Nb3Ti2Si3 (P63/mcm)

This crystal was derived from Zr3Ti2Si3 (P63/mcm) by replacing Zr by Nb.

VASP relaxed the cell in r2SCAN, with PBE PAW potentials (Si, Ti_sv, Nb_sv), a 450 eV cutoff, Gaussian smearing of 0.1 eV. A copy was also relaxed with the machine-learned potential PET-OMAD-S.

Computing times, on virtual CPUs of a shared Intel Xeon server
Method | k-points | One run
r2SCAN (VASP) | 5×5×6 | 3 min on 4 CPUs
r2SCAN+rVV10 (VASP) | 5×5×6 | 12 min on 4 CPUs
PET-OMAD-S | n/a | under 1 s on 1 CPU
One run is the wall time to compute the 16-atom cell from scratch, at fixed geometry with those k-points, plus any analysis of its bands, orbitals and charges, which differs between methods.

The density of states is a broadened average over interpolated bands, and can be 20% or more from the value at the Fermi level itself.

data_Nb3Ti2Si3
_symmetry_space_group_name_H-M 'P63/mcm'
_symmetry_Int_Tables_number 193
_cell_length_a 7.51
_cell_length_b 7.51
_cell_length_c 5.109
_cell_angle_alpha 90
_cell_angle_beta 90
_cell_angle_gamma 120
loop_
_atom_site_label
_atom_site_fract_x
_atom_site_fract_y
_atom_site_fract_z
Si1 0 0.398 0.25
Ti1 0.3333 0.6667 0
Nb1 0 0.2473 0.75

At 0 K, PET-OMAD-S finds no imaginary vibration in a supercell of 32 atoms.

Method | Formation energy (eV/atom) | Volume per atom (Å³) | Bulk modulus (GPa) | Density of states within 0.4 eV of E_F (states/eV per atom)
r2SCAN | −0.712 | 15.60 | n/a | 0.84
PET-OMAD-S | −0.762 | 15.36 | 157 | n/a

It has no band gap in r2SCAN, and the states at the Fermi level are mainly Nb d and Ti d.